Relaxed structures: Sc5Se8

One point defect at a time was put into Sc5Se8: Se-on-Sc antisite (site 2 of 3); Sc vacancy (site 3 of 3); Sc interstitial. The perfect cell has 26 atoms. Its lattice was held, and the atoms relaxed.

Sc5Se8 (C2/m), relaxed in r2SCAN (VASP):
{"group": "C2/m", "cell": {"a": 12.657, "b": 7.723, "c": 9.092, "beta": 133.02}, "sites": [["Sc", "2a", 0, 0, 0], ["Sc", "4h", 0, 0.2608, 0.5], ["Sc", "4i", 0.2289, 0.5, 0.9928], ["Se", "4i", 0.024, 0, 0.32], ["Se", "4i", 0.0442, 0.5, 0.3376], ["Se", "8j", 0.2107, 0.2387, 0.1686]]}

Sc5Se8 (C2/m), relaxed in PBEsol (VASP):
{"group": "C2/m", "cell": {"a": 12.557, "b": 7.58, "c": 8.984, "beta": 133.32}, "sites": [["Sc", "2a", 0, 0, 0], ["Sc", "4h", 0, 0.2604, 0.5], ["Sc", "4i", 0.2314, 0.5, 0.9924], ["Se", "4i", 0.0288, 0, 0.3237], ["Se", "4i", 0.0457, 0.5, 0.3366], ["Se", "8j", 0.2097, 0.2419, 0.1701]]}

A neutral Se-on-Sc antisite (site 2 of 3) in Sc5Se8 (C2/m), 26-atom cell, relaxed in r2SCAN (VASP):
26
Lattice="0 7.7232 0 -6.2082 0 6.6424 6.4487 0 6.6534" pbc="T T T"
Sc 0 0.051 0
Se -1.677 7.702 2.129
Se -1.548 3.841 2.219
Sc -3.104 2.002 3.321
Sc 3.224 1.97 3.327
Sc -3.104 5.676 3.321
Se 3.224 6.139 3.327
Se 1.662 7.712 4.36
Se 1.781 3.844 4.547
Se 4.815 1.835 5.53
Se -1.473 1.97 5.514
Se -1.493 5.697 5.514
Se 4.799 5.872 5.51
Sc -3.225 3.832 6.599
Sc 0.12 3.849 6.648
Sc -2.837 7.705 6.636
Sc 3.465 3.832 6.696
Sc 3.077 7.705 6.66
Se -4.575 1.835 7.766
Se 1.713 1.97 7.782
Se 1.733 5.697 7.782
Se -4.559 5.872 7.786
Se -1.541 3.844 8.749
Se -1.422 7.712 8.936
Se 1.788 3.841 11.077
Se 1.917 7.702 11.167

A neutral Se-on-Sc antisite (site 2 of 3) in Sc5Se8 (C2/m), 26-atom cell, relaxed in PBEsol (VASP):
26
Lattice="0 7.5802 0 -6.1638 0 6.5354 6.3928 0 6.537" pbc="T T T"
Sc 0 0.025 0
Se -1.627 7.561 2.122
Se -1.507 3.77 2.183
Sc 3.196 1.904 3.269
Sc -3.082 1.963 3.268
Sc -3.082 5.577 3.268
Se 3.196 5.978 3.269
Se 1.616 0.001 4.311
Se 1.756 3.8 4.437
Se 4.799 1.818 5.427
Se -1.435 1.921 5.412
Se -1.465 5.618 5.408
Se 4.772 5.728 5.41
Sc -3.178 3.755 6.475
Sc 0.114 3.799 6.536
Sc -2.848 7.571 6.53
Sc 3.077 7.571 6.543
Sc 3.407 3.755 6.598
Se -4.57 1.818 7.645
Se 1.664 1.921 7.66
Se 1.694 5.618 7.664
Se -4.543 5.728 7.663
Se -1.527 3.8 8.635
Se -1.387 0.001 8.762
Se 1.736 3.77 10.89
Se 1.856 7.561 10.951

A neutral Sc vacancy (site 3 of 3) in Sc5Se8 (C2/m), 26-atom cell, relaxed in r2SCAN (VASP) (doubtful: the cell, or its vacuum, may be too small for this result):
25
Lattice="0 7.7232 0 -6.2082 0 6.6424 6.4487 0 6.6534" pbc="T T T"
Sc 0.04 0 0.216
Se -1.803 0 2.221
Se -1.658 3.862 2.377
Se 1.86 0 4.279
Se 1.938 3.862 4.43
Se -1.707 1.97 5.488
Se -1.707 5.753 5.488
Se 4.888 1.866 5.698
Se 4.888 5.857 5.698
Sc 0.025 3.862 6.415
Sc 3.071 0 6.594
Sc -3.315 3.862 6.566
Sc 3.468 3.862 6.735
Se 1.675 2.036 7.643
Se 1.675 5.687 7.643
Se -4.317 1.721 7.769
Se -4.317 6.002 7.769
Se -1.45 3.862 8.682
Se -0.733 0 9.305
Sc -2.727 1.876 10.009
Sc 3.119 2.028 9.954
Sc 3.119 5.696 9.954
Sc -2.727 5.847 10.009
Se 1.201 0 10.778
Se 1.603 3.862 11.079

A neutral Sc vacancy (site 3 of 3) in Sc5Se8 (C2/m), 26-atom cell, relaxed in PBEsol (VASP) (doubtful: the cell, or its vacuum, may be too small for this result):
25
Lattice="0 7.5802 0 -6.1638 0 6.5354 6.3928 0 6.537" pbc="T T T"
Sc 0.037 0 0.228
Se -1.764 0 2.213
Se -1.644 3.79 2.334
Se 1.823 0 4.21
Se 1.894 3.79 4.324
Se -1.685 1.903 5.381
Se -1.685 5.677 5.381
Se 4.872 1.85 5.595
Se 4.872 5.73 5.595
Sc 0.008 3.79 6.262
Sc 3.07 0 6.486
Sc -3.264 3.79 6.466
Sc 3.396 3.79 6.62
Se 1.62 1.975 7.517
Se 1.62 5.605 7.517
Se -4.28 1.68 7.658
Se -4.28 5.9 7.658
Se -1.397 3.79 8.542
Se -0.744 0 9.125
Sc -2.708 1.846 9.84
Sc 3.072 1.981 9.79
Sc 3.072 5.599 9.79
Sc -2.708 5.734 9.84
Se 1.182 0 10.608
Se 1.552 3.79 10.912

A neutral Sc interstitial in Sc5Se8 (C2/m), 26-atom cell, relaxed in r2SCAN (VASP) (doubtful: the result may have an error that comes from the set-up or the analysis):
{"group": "P-1", "cell": {"a": 7.723, "b": 9.092, "c": 9.266, "alpha": 92.83, "beta": 90.0, "gamma": 90.0}, "sites": [["Sc", "1c", 0, 0.5, 0], ["Sc", "2i", 0.0138, 0.2309, 0.7331], ["Sc", "2i", 0.247, 0.5122, 0.5182], ["Sc", "2i", 0.257, 0.2484, 0.2531], ["Sc", "2i", 0.2598, 0.9879, 0.9797], ["Sc", "2i", 0.4884, 0.2425, 0.7508], ["Se", "2i", 0.0096, 0.2075, 0.0372], ["Se", "2i", 0.0098, 0.2918, 0.4552], ["Se", "2i", 0.2421, 0.5487, 0.2178], ["Se", "2i", 0.2447, 0.4543, 0.7958], ["Se", "2i", 0.252, 0.9561, 0.2746], ["Se", "2i", 0.2563, 0.0354, 0.7047], ["Se", "2i", 0.4901, 0.2109, 0.039], ["Se", "2i", 0.4906, 0.2962, 0.4647]]}

A neutral Sc interstitial in Sc5Se8 (C2/m), 26-atom cell, relaxed in PBEsol (VASP) (doubtful: the result may have an error that comes from the set-up or the analysis):
{"group": "P-1", "cell": {"a": 7.58, "b": 8.984, "c": 9.143, "alpha": 92.32, "beta": 90.0, "gamma": 90.0}, "sites": [["Sc", "1c", 0, 0.5, 0], ["Sc", "2i", 0.014, 0.2328, 0.7352], ["Sc", "2i", 0.2472, 0.5092, 0.5157], ["Sc", "2i", 0.2567, 0.2493, 0.2523], ["Sc", "2i", 0.2604, 0.9907, 0.9824], ["Sc", "2i", 0.4887, 0.2415, 0.7496], ["Se", "2i", 0.0065, 0.2895, 0.4542], ["Se", "2i", 0.007, 0.2075, 0.039], ["Se", "2i", 0.2442, 0.5485, 0.2156], ["Se", "2i", 0.2476, 0.4567, 0.7965], ["Se", "2i", 0.2513, 0.9576, 0.2791], ["Se", "2i", 0.2553, 0.0329, 0.7036], ["Se", "2i", 0.4932, 0.2142, 0.0394], ["Se", "2i", 0.494, 0.2931, 0.4624]]}
